Relaxed structures: W2SSe3

The amount of I in W2SSe3 was varied, by putting it in place of one Se atom (site 2 of 3) in cells of 24 and 12 atoms. In each cell the atoms and the lattice relaxed.

W2SSe3 (Imm2), relaxed in rVV10:
{"group": "Imm2", "cell": {"a": 3.316, "b": 26.142, "c": 5.736}, "sites": [["S", "4d", 0, 0.1916, 0.6665], ["Se", "4d", 0, 0.0653, 0.3335], ["Se", "4d", 0, 0.3163, 0.6675], ["Se", "4d", 0, 0.4344, 0.3324], ["W", "2a", 0, 0, 0.667], ["W", "2b", 0, 0.5, 0.6658], ["W", "4d", 0, 0.25, 0.3337]]}

I substituting for Se (site 2 of 3) in W2SSe3 (Imm2), 8.33% I, relaxed in r2SCAN+D3(BJ):
24
Lattice="-3.2781 -0.0028 -5.66 -3.2785 0.0032 5.6603 -1.6399 13.1678 -2.8232" pbc="T T T"
Se -4.925 11.537 -6.594
Se -4.919 4.81 -4.707
S -4.922 8.008 -4.714
Se -3.277 1.707 -3.777
W -3.28 6.518 -3.752
Se -6.557 11.535 -3.779
Se -3.279 11.526 -3.772
W -3.275 0.042 -1.885
S -3.279 4.981 -1.882
S -6.557 5.071 -1.864
Se -3.279 8.244 -1.89
I -6.557 8.541 -1.879
Se -1.639 1.722 -0.951
Se -4.917 1.716 -0.948
W -4.853 6.507 -0.925
W -1.704 6.507 -0.925
Se -4.911 11.541 -0.934
W -4.918 0.037 0.939
W -1.639 0.042 0.933
S -4.913 8.01 0.947
Se -4.917 4.813 0.954
Se -3.279 1.712 1.884
W -3.278 6.506 1.859
W -3.281 0.045 3.775

I substituting for Se (site 2 of 3) in W2SSe3 (Imm2), 8.33% I, relaxed in rVV10:
24
Lattice="-3.3291 -0.0042 -5.7468 -3.3294 0.0051 5.747 -1.6664 13.2931 -2.8628" pbc="T T T"
Se -5.004 11.633 -6.688
Se -4.997 4.829 -4.778
S -4.999 8.088 -4.787
Se -3.328 1.744 -3.833
W -3.331 6.575 -3.811
Se -6.66 11.631 -3.833
Se -3.331 11.618 -3.825
W -3.324 0.047 -1.91
S -3.331 5.016 -1.911
S -6.66 5.106 -1.894
Se -3.33 8.336 -1.919
I -6.66 8.649 -1.907
Se -4.994 1.756 -0.963
Se -1.664 1.764 -0.965
W -4.934 6.563 -0.94
W -1.727 6.562 -0.939
Se -4.988 11.638 -0.942
W -1.664 0.048 0.947
W -4.994 0.041 0.954
Se -4.993 4.834 0.969
S -4.99 8.091 0.96
Se -3.33 1.751 1.914
W -3.329 6.564 1.889
W -3.334 0.052 3.837

I substituting for Se (site 2 of 3) in W2SSe3 (Imm2), 8.33% I, relaxed in r2SCAN+rVV10:
24
Lattice="-3.2805 -0.0028 -5.6635 -3.2809 0.0032 5.6637 -1.6412 13.2479 -2.8249" pbc="T T T"
Se -4.928 11.616 -6.598
Se -4.924 4.848 -4.71
S -4.926 8.049 -4.717
Se -3.279 1.709 -3.779
W -3.282 6.557 -3.753
Se -6.562 11.614 -3.78
Se -3.282 11.605 -3.774
W -3.277 0.042 -1.885
S -3.282 5.017 -1.884
S -6.562 5.11 -1.865
Se -3.281 8.287 -1.892
I -6.561 8.586 -1.881
Se -1.64 1.724 -0.951
Se -4.921 1.718 -0.948
W -4.855 6.548 -0.928
W -1.707 6.547 -0.928
Se -4.915 11.619 -0.934
W -4.921 0.037 0.94
W -1.64 0.042 0.934
S -4.917 8.051 0.947
Se -4.92 4.851 0.954
Se -3.282 1.713 1.885
W -3.28 6.547 1.86
W -3.284 0.045 3.778

I substituting for Se (site 2 of 3) in W2SSe3 (Imm2), 16.7% I, relaxed in r2SCAN+D3(BJ):
12
Lattice="-3.2953 0 0 0 0.0056 -5.638 1.6477 -13.4422 -2.8069" pbc="T T T"
W 0 -13.346 -7.515
Se -1.648 -11.676 -6.571
W -1.648 -6.871 -6.496
W -1.648 -13.343 -4.684
S -1.648 -8.397 -4.65
I -1.648 -4.739 -4.713
Se 0 -11.668 -3.754
W 0 -6.892 -3.804
Se 0 -1.569 -3.761
Se 0 -8.552 -1.875
S 0 -5.428 -1.878
Se -1.648 -1.583 -0.957

I substituting for Se (site 2 of 3) in W2SSe3 (Imm2), 16.7% I, relaxed in rVV10:
12
Lattice="-3.3472 0 0 0 0 -5.7237 1.6736 -13.5746 -2.8632" pbc="T T T"
W 0 -13.479 -7.641
Se -1.674 -11.774 -6.683
W -1.674 -6.951 -6.615
W -1.674 -13.472 -4.764
I -1.674 -4.766 -4.794
S -1.674 -8.49 -4.732
W 0 -6.968 -3.861
Se 0 -11.761 -3.824
Se 0 -1.601 -3.813
Se 0 -8.666 -1.91
S 0 -5.477 -1.917
Se -1.674 -1.615 -0.968

I substituting for Se (site 2 of 3) in W2SSe3 (Imm2), 16.7% I, relaxed in r2SCAN+rVV10:
12
Lattice="-3.2974 0 0 0 0.006 -5.6414 1.6487 -13.5176 -2.8078" pbc="T T T"
W 0 -13.422 -7.519
Se -1.649 -11.749 -6.575
W -1.649 -6.908 -6.498
W -1.649 -13.419 -4.687
S -1.649 -8.437 -4.652
I -1.649 -4.773 -4.714
Se 0 -11.742 -3.756
W 0 -6.929 -3.806
Se 0 -1.571 -3.765
Se 0 -8.592 -1.874
S 0 -5.465 -1.878
Se -1.649 -1.584 -0.958
